Relaxed structures: Nb6CN5

In Nb6CN5, every Nb atom was replaced by Ti, Zr or Ta. Each began in the structure of Nb6CN5, and the atoms and the lattice relaxed within its symmetry.

Nb6CN5 (R32), relaxed in PBEsol (our DFT code):
{"group": "R32", "cell": {"a": 5.109, "c": 17.092}, "sites": [["C", "3b", 0, 0, 0.5], ["N", "3a", 0, 0, 0], ["N", "6c", 0, 0, 0.1666], ["N", "6c", 0, 0, 0.3337], ["Nb", "18f", 0, 0.3337, 0.4168]]}

Nb6CN5 (R32), relaxed in r2SCAN+rVV10 (our DFT code):
{"group": "R32", "cell": {"a": 5.133, "c": 17.177}, "sites": [["C", "3b", 0, 0, 0.5], ["N", "3a", 0, 0, 0], ["N", "6c", 0, 0, 0.1666], ["N", "6c", 0, 0, 0.3336], ["Nb", "18f", 0, 0.3335, 0.4169]]}

Nb6CN5 (R32), relaxed in HSE06 (our DFT code):
{"group": "R32", "cell": {"a": 5.112, "c": 17.096}, "sites": [["C", "3b", 0, 0, 0.5], ["N", "3a", 0, 0, 0], ["N", "6c", 0, 0, 0.1666], ["N", "6c", 0, 0, 0.3337], ["Nb", "18f", 0, 0.3336, 0.4169]]}

Nb6CN5 (R32), relaxed in LDA (SIESTA):
{"group": "R32", "cell": {"a": 5.091, "c": 17.042}, "sites": [["C", "3b", 0, 0, 0.5], ["N", "3a", 0, 0, 0], ["N", "6c", 0, 0, 0.1666], ["N", "6c", 0, 0, 0.3337], ["Nb", "18f", 0, 0.3337, 0.4168]]}

Ti6CN5 (R32), spin-polarized, relaxed in PBEsol (our DFT code):
{"group": "R32", "cell": {"a": 5.009, "c": 16.054}, "sites": [["C", "3b", 0, 0, 0.5], ["N", "3a", 0, 0, 0], ["N", "6c", 0, 0, 0.1665], ["N", "6c", 0, 0, 0.333], ["Ti", "18f", 0.0004, 0.3354, 0.4168]]}

Ti6CN5 (R32), spin-polarized, relaxed in r2SCAN+rVV10 (our DFT code):
{"group": "R32", "cell": {"a": 5.031, "c": 16.182}, "sites": [["C", "3b", 0, 0, 0.5], ["N", "3a", 0, 0, 0], ["N", "6c", 0, 0, 0.1664], ["N", "6c", 0, 0, 0.3328], ["Ti", "18f", 0.0003, 0.335, 0.4168]]}

Ti6CN5 (R32), spin-polarized, relaxed in HSE06 (our DFT code) (doubtful):
{"group": "R32", "cell": {"a": 5.012, "c": 16.241}, "sites": [["C", "3b", 0, 0, 0.5], ["N", "3a", 0, 0, 0], ["N", "6c", 0, 0, 0.1664], ["N", "6c", 0, 0, 0.3329], ["Ti", "18f", 0.0002, 0.3347, 0.4169]]}

Zr6CN5 (R32), relaxed in PBEsol (our DFT code):
{"group": "R32", "cell": {"a": 5.419, "c": 17.335}, "sites": [["C", "3b", 0, 0, 0.5], ["N", "3a", 0, 0, 0], ["N", "6c", 0, 0, 0.1665], ["N", "6c", 0, 0, 0.3328], ["Zr", "18f", 0.0003, 0.3348, 0.4168]]}

Zr6CN5 (R32), relaxed in r2SCAN+rVV10 (our DFT code):
{"group": "R32", "cell": {"a": 5.456, "c": 17.389}, "sites": [["C", "3b", 0, 0, 0.5], ["N", "3a", 0, 0, 0], ["N", "6c", 0, 0, 0.1665], ["N", "6c", 0, 0, 0.3325], ["Zr", "18f", 0.0003, 0.3345, 0.4169]]}

Zr6CN5 (R32), relaxed in HSE06 (our DFT code):
{"group": "R32", "cell": {"a": 5.448, "c": 17.303}, "sites": [["C", "3b", 0, 0, 0.5], ["N", "3a", 0, 0, 0], ["N", "6c", 0, 0, 0.1666], ["N", "6c", 0, 0, 0.3325], ["Zr", "18f", 0.0002, 0.3342, 0.4169]]}

Ta6CN5 (R32), relaxed in PBEsol (our DFT code):
{"group": "R32", "cell": {"a": 5.092, "c": 17.192}, "sites": [["C", "3b", 0, 0, 0.5], ["N", "3a", 0, 0, 0], ["N", "6c", 0, 0, 0.1666], ["N", "6c", 0, 0, 0.3336], ["Ta", "18f", 0, 0.3331, 0.5831]]}

Ta6CN5 (R32), relaxed in r2SCAN+rVV10 (our DFT code):
{"group": "R32", "cell": {"a": 5.104, "c": 17.245}, "sites": [["C", "3b", 0, 0, 0.5], ["N", "3a", 0, 0, 0], ["N", "6c", 0, 0, 0.1666], ["N", "6c", 0, 0, 0.3335], ["Ta", "18f", 0, 0.333, 0.583]]}

Ta6CN5 (R32), relaxed in HSE06 (our DFT code):
{"group": "R32", "cell": {"a": 5.101, "c": 17.225}, "sites": [["C", "3b", 0, 0, 0.5], ["N", "3a", 0, 0, 0], ["N", "6c", 0, 0, 0.1666], ["N", "6c", 0, 0, 0.3335], ["Ta", "18f", 0, 0.3331, 0.583]]}

Ta6CN5 (R32), relaxed in LDA (SIESTA):
{"group": "R32", "cell": {"a": 5.061, "c": 17.072}, "sites": [["C", "3b", 0, 0, 0.5], ["N", "3a", 0, 0, 0], ["N", "6c", 0, 0, 0.1666], ["N", "6c", 0, 0, 0.3336], ["Ta", "18f", 0, 0.3331, 0.4169]]}

Zr6CN5 (R32), held on the lattice of Nb6CN5, relaxed in r2SCAN (our DFT code):
{"group": "R32", "cell": {"a": 5.144, "c": 17.199}, "sites": [["C", "3b", 0, 0, 0.5], ["N", "3a", 0, 0, 0], ["N", "6c", 0, 0, 0.1666], ["N", "6c", 0, 0, 0.3334], ["Zr", "18f", 0.0003, 0.3349, 0.4168]]}

Zr6CN5 (R32), held on the lattice of Nb6CN5, relaxed in PBEsol (our DFT code):
{"group": "R32", "cell": {"a": 5.109, "c": 17.092}, "sites": [["C", "3b", 0, 0, 0.5], ["N", "3a", 0, 0, 0], ["N", "6c", 0, 0, 0.1666], ["N", "6c", 0, 0, 0.3336], ["Zr", "18f", 0.0004, 0.3353, 0.4168]]}

Zr6CN5 (R32), held on the lattice of Nb6CN5, relaxed in r2SCAN+rVV10 (our DFT code):
{"group": "R32", "cell": {"a": 5.133, "c": 17.177}, "sites": [["C", "3b", 0, 0, 0.5], ["N", "3a", 0, 0, 0], ["N", "6c", 0, 0, 0.1666], ["N", "6c", 0, 0, 0.3334], ["Zr", "18f", 0.0003, 0.335, 0.4168]]}

Zr6CN5 (R32), held on the lattice of Nb6CN5, relaxed in HSE06 (our DFT code):
{"group": "R32", "cell": {"a": 5.112, "c": 17.096}, "sites": [["C", "3b", 0, 0, 0.5], ["N", "3a", 0, 0, 0], ["N", "6c", 0, 0, 0.1666], ["N", "6c", 0, 0, 0.3334], ["Zr", "18f", 0.0003, 0.3348, 0.4169]]}
